Ag2HgSiS3Te (Cm)

This crystal was built from Ag2HgGeS3Te (Cm) by replacing Ge by Si.

How was it computed?
Structure relaxed by HSE06 in the program VASP. Relaxed separately: r2SCAN (VASP) and the machine-learned potential PET-OMAD-S.

Computing times, on virtual CPUs of a shared Intel Xeon server
Method | k-points | One run
HSE06 (VASP) | 3×3×3 | 6.2 min on 6 CPUs
r2SCAN (VASP) | 5×5×5 | 4.5 min on 1 CPU
rMS-RPBEl (VASP) | 5×5×5 | 4.1 min on 1 CPU
M08-SO (VASP) | 3×3×3 | 4.9 min on 6 CPUs
PET-OMAD-S | n/a | under 1 s on 1 CPU
One run is the wall time to compute the 8-atom cell from scratch, at fixed geometry with those k-points, plus any analysis of its bands, orbitals and charges, which differs between methods. Semilocal runs correct the energies, forces and stresses of HSE06 (VASP) for a coarse k-mesh, and a single run's time leaves them out.

Spin-orbit coupling is left out of the properties listed below, though the crystal holds Hg and Te. The formation energy's elemental references include the S8 molecule. The HSE06 k-mesh is coarse, which can put its gap about 0.05 eV off.

Where are the atoms?
The crystal is monoclinic (Cm). Its primitive cell in fractional coordinates:
a, b, c = 5.757, 5.757, 7.149 Å; α, β, γ = 113.5°, 113.5°, 88.46°
S 0.8612 0.8612 0.6759
S 0.0867 0.6543 0.2457
S 0.6543 0.0867 0.2457
Si 0.9558 0.9558 0.4524
Ag 0.7883 0.2228 0.9976
Ag 0.2228 0.7883 0.9976
Te 0.3218 0.3218 0.7318
Hg 0.4899 0.4899 0.4925

What does the calculation predict?
Band gap (eV): HSE06 gives 1.14, r2SCAN gives 0.50
Formation energy (eV/atom): HSE06 gives −0.350, r2SCAN gives −0.337, PET-OMAD-S gives −0.268
Volume per atom (Å³): HSE06 gives 24.60, r2SCAN gives 24.28, PET-OMAD-S gives 23.38
Bulk modulus (GPa): PET-OMAD-S gives 50
Harmonic-mean electron mass (m_e): r2SCAN gives 0.171
Harmonic-mean hole mass (m_e): r2SCAN gives 0.74

In HSE06 the gap is indirect. M08-SO typically makes a semiconductor's gap 1.7 eV too wide. The hybrid M08-SO in the program VASP disagrees on the band gap, giving 2.99 eV. PBEsol in the program VASP disagrees on the band gap, giving 0.16 eV.

What is known of its stability?
At 0 K, PBEsol in the program VASP finds no imaginary vibration at the zone centre.